Computed properties of K2LiP (R3m)

The starting structure is a calculated one from the Alexandria database (agm003181467). Relaxed with PBEsol (VASP) in place of PBEsol (Quantum ESPRESSO), this cell has proportions that differ by 6%, so its geometry is uncertain.

r2SCAN: meta-GGA DFT (VASP), gave the structure
HSE06: hybrid DFT (VASP), relaxed for itself

Computing times, on virtual CPUs of a shared Intel Xeon server
Method | k-points | One run
r2SCAN (VASP) | 7×7×7 | not given
r2SCAN+D3(BJ) (GPAW) | 7×7×7 | 3.9 min on 2 CPUs
HSEsol (VASP) | 3×3×3 | not given
HSE06 (VASP) | 3×3×3 | not given
One run is the wall time to compute the 4-atom cell from scratch, at fixed geometry with those k-points, plus any analysis of its bands, orbitals and charges, which differs between methods. Semilocal runs correct the energies, forces and stresses of HSEsol (VASP) and HSE06 (VASP) for a coarse k-mesh, and a single run's time leaves them out.

The formation energy's elemental references include orthorhombic P. A mobility here is the drift mobility that phonons alone allow, with no impurities, defects or alloy disorder; a Hall mobility can be 0.6 to 2 times that. It is from the Boltzmann equation at the r2SCAN geometry, with bands fitted to a separate HSE06 run and spin–orbit coupling added. The phonons and couplings are PBEsol's, as the program for them takes no meta-GGA. The phonons are adjusted to match the speeds of sound and zone-centre vibrations of r2SCAN (VASP), and PBEsol's permittivity is lowered by a rule tuned to measured ones. In tests with r2SCAN the mobility was 0.7 to 1.2 times the highest measured one for the purest crystals (Si, Ge, GaAs and InP). Across 33 crystals this ratio was typically 1.3, as it was with PBEsol, and between 0.8 and 5 in four cases out of five. A change of under about 10% can be numerical. The HSE06 k-mesh is coarse, which can put its gap about 0.05 eV off.

data_K2LiP
_symmetry_space_group_name_H-M 'R3m'
_symmetry_Int_Tables_number 160
_cell_length_a 4.76
_cell_length_b 4.76
_cell_length_c 17.132
_cell_angle_alpha 90
_cell_angle_beta 90
_cell_angle_gamma 120
loop_
_atom_site_label
_atom_site_fract_x
_atom_site_fract_y
_atom_site_fract_z
Li1 0 0 0.4243
P1 0 0 0.7556
K1 0 0 0.9853
K2 0 0 0.1898

At 0 K, r2SCAN finds no imaginary vibration at the zone centre.

Property | r2SCAN | HSE06
Band gap (eV) | 0.94 | 0.64
Formation energy (eV/atom) | −0.431 | −0.344
Volume per atom (Å³) | 28.01 | 30.12
Electron mobility at 300 K (mean over directions), in cm²/(V s) | 169 | n/a

In r2SCAN the gap is direct; the valence edge is mainly P p; the conduction edge is mainly P s and K s. In VASP, PBEsol gives a band gap of 0.09 eV (while in Quantum ESPRESSO it gives 0.34 eV) and a volume per atom of 29.61 Å³ (while in Quantum ESPRESSO it gives 28.11 Å³). PBEsol in the program Quantum ESPRESSO disagrees on the band gap, giving 0.34 eV. LDA in the program GPAW disagrees on the volume per atom, giving 25.52 Å³. OFR2 in the program VASP has no result, as its relaxation didn't settle in 14 steps.